Relaxed structures: MnSnN2

Biaxial strain was applied to MnSnN2 in the (0001) plane. Positive strain is tensile. Indices refer to the conventional cell of the ordered crystal (P3m1). The atoms and the rest of the lattice relaxed, so that the only stress is the imposed one.

MnSnN2 (P3m1), -1.5% biaxial strain in the (0001) plane, spin-polarized, relaxed in rev-vdW-DF2 (VASP):
{"group": "P3m1", "cell": {"a": 3.102, "c": 6.88}, "sites": [["Mn", "1a", 0, 0, 0.0272], ["N", "1a", 0, 0, 0.2904], ["N", "1b", "1/3", "2/3", 0.9576], ["Sn", "1b", "1/3", "2/3", 0.4747]]}

MnSnN2 (P3m1), -0.75% biaxial strain in the (0001) plane, spin-polarized, relaxed in rev-vdW-DF2 (VASP):
{"group": "P3m1", "cell": {"a": 3.126, "c": 6.865}, "sites": [["Mn", "1a", 0, 0, 0.0263], ["N", "1a", 0, 0, 0.2911], ["N", "1b", "1/3", "2/3", 0.9594], ["Sn", "1b", "1/3", "2/3", 0.4732]]}

MnSnN2 (P3m1), +0.75% biaxial strain in the (0001) plane, spin-polarized, relaxed in rev-vdW-DF2 (VASP):
{"group": "P3m1", "cell": {"a": 3.173, "c": 6.835}, "sites": [["Mn", "1a", 0, 0, 0.0247], ["N", "1a", 0, 0, 0.2927], ["N", "1b", "1/3", "2/3", 0.962], ["Sn", "1b", "1/3", "2/3", 0.4706]]}

MnSnN2 (P3m1), +1.5% biaxial strain in the (0001) plane, spin-polarized, relaxed in rev-vdW-DF2 (VASP):
{"group": "P3m1", "cell": {"a": 3.197, "c": 6.819}, "sites": [["Mn", "1a", 0, 0, 0.0241], ["N", "1a", 0, 0, 0.2935], ["N", "1b", "1/3", "2/3", 0.963], ["Sn", "1b", "1/3", "2/3", 0.4694]]}

MnSnN2 (P3m1), +1.5% biaxial strain in the (0001) plane, other dimensions held, spin-polarized, relaxed in rev-vdW-DF2 (VASP):
{"group": "P3m1", "cell": {"a": 3.197, "c": 6.851}, "sites": [["Mn", "1a", 0, 0, 0.0248], ["N", "1a", 0, 0, 0.2931], ["N", "1b", "1/3", "2/3", 0.9639], ["Sn", "1b", "1/3", "2/3", 0.4682]]}
